Relaxed structures: Cu2SnS3

The Cu and Sn atoms of Cu2SnS3 were arranged in different patterns on the sites that they share. All patterns used one cell of 12 atoms with 6 of these sites, and the atoms and the lattice relaxed.

Cu2SnS3 (Cm), Imm2 order, relaxed in PBEsol (VASP):
{"group": "Cm", "cell": {"a": 6.583, "b": 11.414, "c": 3.852, "beta": 125.81}, "sites": [["Cu", "4b", 0.4038, 0.1705, 0.9454], ["S", "2a", 0.1311, 0.5, 0.1729], ["S", "4b", 0.18, 0.1781, 0.2216], ["Sn", "2a", 0.4339, 0.5, 0.9757]]}

Cu2SnS3 (Cm), Cm order, relaxed in PBEsol (VASP):
{"group": "Cm", "cell": {"a": 6.616, "b": 11.443, "c": 6.596, "beta": 109.26}, "sites": [["Cu", "2a", 0.3945, 0, 0.9634], ["Cu", "2a", 0.4134, 0.5, 0.4993], ["Cu", "4b", 0.3987, 0.1615, 0.4992], ["S", "2a", 0.2599, 0.5, 0.127], ["S", "2a", 0.2712, 0, 0.6036], ["S", "4b", 0.2583, 0.3334, 0.5637], ["S", "4b", 0.2916, 0.1553, 0.1279], ["Sn", "4b", 0.3906, 0.333, 0.9541]]}
